Relaxed structures: Sr2FeSO6

In Sr2FeSO6, every S atom was replaced by Se or Te. Each began in the structure of Sr2FeSO6, and the atoms and the lattice relaxed within its symmetry.

Sr2FeSeO6 (Fm-3m), held on the lattice of Sr2FeSO6, spin-polarized, relaxed in PBEsol (VASP):
{"group": "Fm-3m", "cell": {"a": 7.563}, "sites": [["Fe", "4a", 0, 0, 0], ["O", "24e", 0, 0, 0.2526], ["Se", "4b", 0, 0, 0.5], ["Sr", "8c", 0.25, 0.25, 0.25]]}
